Relaxed structures: Ga4Al3As7

Biaxial strain was applied to Ga4Al3As7 in the (100) plane. Positive strain is tensile. Indices refer to the conventional cell of the ordered crystal (Cm). On the cubic axes of the simpler crystal in which Al and Ga aren't told apart, (100) is of the type {221}. The atoms and the rest of the lattice relaxed, so that the only stress is the imposed one.

Ga4Al3As7 (Cm), -2.4% biaxial strain in the (100) plane, relaxed in LDA (GPAW):
14
Lattice="-1.9472 0.6209 -6.6666 1.9469 0.6208 -6.6667 0.0006 -11.6541 -0.0364" pbc="T T T"
As 0 -8.474 -11.919
Ga 0 -3.92 -11.46
As 0 -1.992 -9.996
Ga 0 -9.091 -9.562
As 0 -7.16 -8.11
Al 0 -2.608 -7.644
As 0 -0.688 -6.182
Ga 0 -7.781 -5.757
As 0 -5.86 -4.291
Al 0 -1.3 -3.831
As 0 -11.035 -2.403
Al 0 -6.47 -1.936
As 0 -4.543 -0.478
Ga 0.001 -11.637 -0.047

Ga4Al3As7 (Cm), -1.2% biaxial strain in the (100) plane, relaxed in LDA (GPAW):
14
Lattice="-1.9712 0.6412 -6.6173 1.9708 0.6411 -6.6174 0.0006 -11.7974 -0.0146" pbc="T T T"
As 0 -8.549 -11.819
Ga 0 -3.954 -11.359
As 0 -1.991 -9.923
Ga 0 -9.192 -9.467
As 0 -7.228 -8.042
Al 0 -2.632 -7.574
As 0 -0.675 -6.141
Ga 0 -7.873 -5.691
As 0 -5.916 -4.253
Al 0 -1.317 -3.794
As 0 -11.158 -2.373
Al 0 -6.554 -1.901
As 0 -4.591 -0.475
Ga 0.001 -11.787 -0.02

Ga4Al3As7 (Cm), +1.2% biaxial strain in the (100) plane, relaxed in LDA (GPAW):
14
Lattice="-2.0191 0.6712 -6.5288 2.0187 0.6711 -6.529 0.0006 -12.084 0.0111" pbc="T T T"
Ga 0 -10.741 -13.041
As 0 -8.721 -11.653
Ga 0 -4.036 -11.185
As 0 -2.007 -9.796
Ga 0 -9.406 -9.307
As 0 -7.378 -7.929
Al 0 -2.69 -7.451
As 0 -0.665 -6.068
Ga 0 -8.062 -5.582
As 0 -6.039 -4.192
Al 0 -1.352 -3.727
As 0 -11.411 -2.331
Al 0 -6.723 -1.847
As 0 -4.691 -0.474

Ga4Al3As7 (Cm), +2.4% biaxial strain in the (100) plane, relaxed in LDA (GPAW):
14
Lattice="-2.043 0.6821 -6.4894 2.0426 0.682 -6.4896 0.0006 -12.2273 0.0169" pbc="T T T"
Ga 0 1.361 -12.968
As 0 -8.815 -11.583
Ga 0 -4.082 -11.109
As 0 -2.023 -9.741
Ga 0 -9.517 -9.241
As 0 -7.458 -7.884
Al 0 -2.722 -7.398
As 0 -0.665 -6.037
Ga 0 -8.158 -5.538
As 0 -6.104 -4.168
Al 0 -1.37 -3.697
As 0 -11.541 -2.318
Al 0 -6.807 -1.826
As 0 -4.743 -0.476

Ga4Al3As7 (Cm), +2.4% biaxial strain in the (100) plane, other dimensions held, relaxed in LDA (GPAW):
14
Lattice="-2.0425 0.6739 -6.5706 2.0431 0.6737 -6.5711 0.0006 -12.2273 0.0015" pbc="T T T"
Ga 0.001 1.348 -13.134
As 0.001 -8.834 -11.737
Ga 0.001 -4.093 -11.259
As 0.001 -2.039 -9.863
Ga 0.001 -9.525 -9.374
As 0.001 -7.471 -7.989
Al 0.001 -2.729 -7.5
As 0 -0.677 -6.11
Ga 0.001 -8.162 -5.624
As 0.001 -6.113 -4.226
Al 0 -1.371 -3.75
As 0.001 -11.547 -2.357
Al 0 -6.805 -1.863
As 0 -4.747 -0.483
